Relaxed structures: CaNi2Ga

Films of CaNi2Ga with (10-10) faces were cut to different thicknesses. Each has the bulk's composition, and bare surfaces. Indices refer to the conventional cell of the ordered crystal (P63/mmc). The in-plane lattice was held at the bulk's, and all atoms relaxed.

The (10-10) surface of CaNi2Ga (P63/mmc), 3.5 Å film, relaxed in r2SCAN:
8
Lattice="4.098 0 0 0 9.7726 0 0 0 15.3574" pbc="T T F"
Ca 0 2.443 6.121
Ni 0 5.97 7.09
Ni 0 8.689 7.09
Ga 2.049 0 7.679
Ga 2.049 4.886 7.679
Ni 0 1.083 8.268
Ni 0 3.803 8.268
Ca 0 7.329 9.236

The (10-10) surface of CaNi2Ga (P63/mmc), 3.5 Å film, relaxed in PBEsol:
8
Lattice="4.0835 0 0 0 9.6329 0 0 0 15.3574" pbc="T T F"
Ca 0 2.408 6.084
Ni 0 5.92 7.118
Ni 0 8.53 7.118
Ga 2.042 0 7.679
Ga 2.042 4.816 7.679
Ni 0 1.103 8.24
Ni 0 3.713 8.24
Ca 0 7.225 9.273

The (10-10) surface of CaNi2Ga (P63/mmc), 7.1 Å film, relaxed in r2SCAN:
16
Lattice="4.098 0 0 0 9.7726 0 0 0 18.8935" pbc="T T F"
Ni 0 5.203 6.606
Ni 0 9.456 6.606
Ca 0 2.443 6.802
Ga 2.049 0.005 7.656
Ga 2.049 4.881 7.656
Ca 0 7.329 8.695
Ni 0 0.364 8.863
Ni 0 4.522 8.863
Ni 2.049 5.251 10.03
Ni 2.049 9.408 10.03
Ca 2.049 2.443 10.198
Ga 0 4.892 11.237
Ga 0 9.767 11.237
Ca 2.049 7.329 12.091
Ni 2.049 0.317 12.287
Ni 2.049 4.57 12.287

The (10-10) surface of CaNi2Ga (P63/mmc), 7.1 Å film, relaxed in PBEsol:
16
Lattice="4.0835 0 0 0 9.6329 0 0 0 18.8935" pbc="T T F"
Ni 0 5.179 6.62
Ni 0 9.27 6.62
Ca 0 2.408 6.797
Ga 2.042 4.827 7.66
Ga 2.042 9.622 7.66
Ca 0 7.225 8.735
Ni 0 0.378 8.862
Ni 0 4.438 8.862
Ni 2.042 5.195 10.032
Ni 2.042 9.255 10.032
Ca 2.042 2.408 10.159
Ga 0 0.011 11.233
Ga 0 4.806 11.233
Ca 2.042 7.225 12.096
Ni 2.042 0.363 12.274
Ni 2.042 4.454 12.274

The (10-10) surface of CaNi2Ga (P63/mmc), 10.6 Å film, relaxed in r2SCAN:
24
Lattice="4.098 0 0 0 9.7726 0 0 0 22.4296" pbc="T T F"
Ni 0 5.245 6.637
Ni 0 9.414 6.637
Ca 0 2.443 6.728
Ga 2.049 0.034 7.646
Ga 2.049 4.852 7.646
Ca 0 7.329 8.767
Ni 0 0.382 8.868
Ni 0 4.504 8.868
Ni 2.049 5.233 10.032
Ni 2.049 9.425 10.032
Ca 2.049 2.443 10.105
Ga 0 0 11.215
Ga 0 4.886 11.215
Ca 2.049 7.329 12.324
Ni 2.049 0.347 12.398
Ni 2.049 4.539 12.398
Ni 0 5.268 13.562
Ni 0 9.391 13.562
Ca 0 2.443 13.663
Ga 2.049 4.921 14.784
Ga 2.049 9.738 14.784
Ca 0 7.329 15.701
Ni 0 0.359 15.793
Ni 0 4.528 15.793

The (10-10) surface of CaNi2Ga (P63/mmc), 10.6 Å film, relaxed in PBEsol:
24
Lattice="4.0835 0 0 0 9.6329 0 0 0 22.4296" pbc="T T F"
Ca 0 2.408 6.736
Ni 0 5.233 6.655
Ni 0 9.216 6.655
Ga 2.042 0.019 7.652
Ga 2.042 4.797 7.652
Ca 0 7.225 8.807
Ni 0 0.397 8.87
Ni 0 4.419 8.87
Ni 2.042 5.176 10.035
Ni 2.042 9.273 10.035
Ca 2.042 2.408 10.09
Ga 0 0 11.215
Ga 0 4.816 11.215
Ca 2.042 7.225 12.34
Ni 2.042 0.36 12.394
Ni 2.042 4.456 12.394
Ca 0 2.408 13.623
Ni 0 5.214 13.559
Ni 0 9.236 13.559
Ga 2.042 4.836 14.777
Ga 2.042 9.614 14.777
Ca 0 7.225 15.693
Ni 0 0.417 15.774
Ni 0 4.4 15.774
